Crystal record: Ta3As5 (Cmcm)

This crystal was derived from Ta3N5 (Cmcm) by replacing N by As.

Method
The geometry is from PBEsol (our DFT code, 420 eV cutoff) under symmetry constraints. Values from the hybrid HSE06 (our DFT code) and r2SCAN (VASP) follow a separate relaxation.

Computing times, on virtual CPUs of a shared AMD EPYC server
Method | k-points | One run
PBEsol (our DFT code) | 7×7×3 | 82 s on 1 CPU
MS-B86bl (VASP) | 7×7×3 | not given
r2SCAN (VASP) | 7×7×3 | not given
HSE06 (our DFT code) | 7×7×3 | 70 s on 12 CPUs
One run is the wall time to compute the 16-atom cell from scratch, at fixed geometry with those k-points, plus any analysis of its bands, orbitals and charges, which differs between methods.

An atom moved by 1.4 Å as the cell relaxed, so its bonds may not be those that it was built with. The cell's proportions changed by 26% as it relaxed. HSE06 tends to make a metal's bands too wide and its moments too large, so a GGA is often nearer to measurement. The density of states is a broadened average over interpolated bands, and can be 20% or more from the value at the Fermi level itself. A review of the runs doubts the volume per atom from r2SCAN (VASP) and HSE06 (our DFT code), as this method may have relaxed the cell to another structure than the given one.

Structure
The crystal is orthorhombic (Cmcm). Its primitive cell in POSCAR format:
Ta3As5
1.0
2.5295 -5.5312 0
2.5295 5.5312 0
0 0 10.5683
As Ta
10 6
Direct
0.3626 0.6374 0.25
0.6374 0.3626 0.75
0.9711 0.0289 0.116
0.0289 0.9711 0.884
0.0289 0.9711 0.616
0.9711 0.0289 0.384
0.6168 0.3832 0.0769
0.3832 0.6168 0.9231
0.3832 0.6168 0.5769
0.6168 0.3832 0.4231
0.7824 0.2176 0.25
0.2176 0.7824 0.75
0.8043 0.1957 0.5754
0.1957 0.8043 0.4246
0.1957 0.8043 0.0754
0.8043 0.1957 0.9246

Stability
At 0 K, PBEsol finds it unstable against strain.

Properties
Property | Method and value
Formation energy (eV/atom) | PBEsol gives −0.145, HSE06 gives −0.195, r2SCAN gives −0.183
Volume per atom (Å³) | PBEsol gives 18.48, HSE06 gives 20.76, r2SCAN gives 21.47
Density of states within 0.4 eV of E_F (states/eV per atom) | PBEsol gives 0.48, HSE06 gives 0.42, r2SCAN gives 0.49
Highest phonon at Γ (cm⁻¹) | PBEsol gives 284

It has no band gap in PBEsol, and the states at the Fermi level are mainly Ta d and As p. It has none in HSE06 either. The machine-learned potential PET-OMat-S has no result, as it relaxes the crystal to another structure.